ScPd6PbGe (P-6)

This crystal was derived from ScPd6Sn2 (P-62m) by replacing Sn by Ge, then replacing 50% of the Ge by Pb in an ordered pattern.

r2SCAN: meta-GGA DFT (our DFT code), gave the structure
HSE06: hybrid DFT (our DFT code), relaxed for itself
PBEsol: plane-wave DFT (our DFT code), relaxed for itself

Computing times, on virtual CPUs of a shared AMD EPYC server
Method | k-points | One run
r2SCAN (our DFT code) | 5×5×10 | 84 s on 1 CPU
PBEsol (our DFT code) | 5×5×10 | 64 s on 1 CPU
r2SCAN+rVV10 (our DFT code) | 5×5×10 | 42 s on 1 CPU
SCAN+rVV10 (VASP) | 5×5×10 | not given
HISS (our DFT code) | 5×5×10 | 1.9 min on 8 CPUs
HSE06 (our DFT code) | 5×5×10 | 2.1 min on 8 CPUs
One run is the wall time to compute the 9-atom cell from scratch, at fixed geometry with those k-points, plus any analysis of its bands, orbitals and charges, which differs between methods.

HSE06 tends to make a metal's bands too wide and its moments too large, so a GGA is often nearer to measurement. The density of states is a broadened average over interpolated bands, and can be 20% or more from the value at the Fermi level itself.

Property | Method and value
Formation energy (eV/atom) | r2SCAN gives −0.500, HSE06 gives −0.684, PBEsol gives −0.496
Volume per atom (Å³) | r2SCAN gives 16.56, HSE06 gives 16.52, PBEsol gives 16.13
Bulk modulus (GPa) | r2SCAN gives 134, HSE06 gives 133, PBEsol gives 145
Density of states within 0.4 eV of E_F (states/eV per atom) | r2SCAN gives 0.30, HSE06 gives 0.23, PBEsol gives 0.34
Shear modulus (GPa) | r2SCAN gives 37, HSE06 gives 39, PBEsol gives 40
Debye temperature from elasticity (K) | r2SCAN gives 243, HSE06 gives 252, PBEsol gives 253

It has no band gap in r2SCAN. It has none in HISS or HSE06 either.

At 0 K, PBEsol finds no imaginary vibration at the zone centre. Its r2SCAN energy of mixing from ScPd6Ge2 and ScPd6Pb2 in the P-62m structure is +14 meV/atom.

The crystal is hexagonal (P-6). Its primitive cell in extended XYZ format, in Å:
9
Lattice="7.4222 0 0 -3.7111 6.4278 0 0 0 3.1242" pbc="T T T"
Sc 0 0 0
Pd 2.722 0.145 0
Pd 2.476 3.998 0
Pd 5.935 2.285 0
Pd 5.234 0.059 1.562
Pd 1.145 1.866 1.562
Pd 4.754 4.503 1.562
Pb 0 4.285 1.562
Ge 3.711 2.143 1.562